Relaxed structures: InGa4P3As2

A uniaxial stress strained InGa4P3As2 along [0001]. Positive strain is tensile. Indices refer to the conventional cell of the ordered crystal (R3m). The atoms and the rest of the lattice relaxed, so that the only stress is the imposed one.

InGa4P3As2 (R3m), +1% uniaxial strain along [0001], relaxed in PBE (VASP):
{"group": "Cm", "cell": {"a": 6.946, "b": 4.011, "c": 16.83, "beta": 97.91}, "sites": [["As", "2a", 0.1465, 0.5, 0.9394], ["As", "2a", 0.3494, 0.5, 0.5483], ["Ga", "2a", 0.0966, 0.5, 0.7902], ["Ga", "2a", 0.2001, 0, 0.6004], ["Ga", "2a", 0.2995, 0.5, 0.3983], ["Ga", "2a", 0.4027, 0, 0.2081], ["In", "2a", 0.0023, 0, 0.0069], ["P", "2a", 0.0539, 0, 0.1619], ["P", "2a", 0.248, 0, 0.7444], ["P", "2a", 0.4508, 0, 0.3523]]}

InGa4P3As2 (R3m), +2% uniaxial strain along [0001], relaxed in PBE (VASP):
{"group": "R3m", "cell": {"a": 4.004, "c": 50.504}, "sites": [["As", "3a", 0, 0, 0.6464], ["As", "3a", 0, 0, 0.8493], ["Ga", "3a", 0, 0, 0.2002], ["Ga", "3a", 0, 0, 0.4027], ["Ga", "3a", 0, 0, 0.5968], ["Ga", "3a", 0, 0, 0.7995], ["In", "3a", 0, 0, 0.0023], ["P", "3a", 0, 0, 0.0538], ["P", "3a", 0, 0, 0.248], ["P", "3a", 0, 0, 0.4507]]}

InGa4P3As2 (R3m), +3% uniaxial strain along [0001], relaxed in PBE (VASP):
{"group": "R3m", "cell": {"a": 3.997, "c": 50.999}, "sites": [["As", "3a", 0, 0, 0.1507], ["As", "3a", 0, 0, 0.3537], ["Ga", "3a", 0, 0, 0.2004], ["Ga", "3a", 0, 0, 0.4031], ["Ga", "3a", 0, 0, 0.5971], ["Ga", "3a", 0, 0, 0.7997], ["In", "3a", 0, 0, 0.9975], ["P", "3a", 0, 0, 0.5494], ["P", "3a", 0, 0, 0.752], ["P", "3a", 0, 0, 0.9462]]}

InGa4P3As2 (R3m), +3% uniaxial strain along [0001], other dimensions held, relaxed in PBE (VASP):
{"group": "Cm", "cell": {"a": 6.958, "b": 4.016, "c": 17.158, "beta": 97.78}, "sites": [["As", "2a", 0.1507, 0, 0.452], ["As", "2a", 0.3535, 0, 0.0608], ["Ga", "2a", 0.0971, 0.5, 0.7915], ["Ga", "2a", 0.2004, 0, 0.6014], ["Ga", "2a", 0.2999, 0.5, 0.3992], ["Ga", "2a", 0.4033, 0, 0.2095], ["In", "2a", 0.4976, 0.5, 0.9928], ["P", "2a", 0.0493, 0.5, 0.6481], ["P", "2a", 0.2522, 0.5, 0.256], ["P", "2a", 0.4461, 0.5, 0.8385]]}
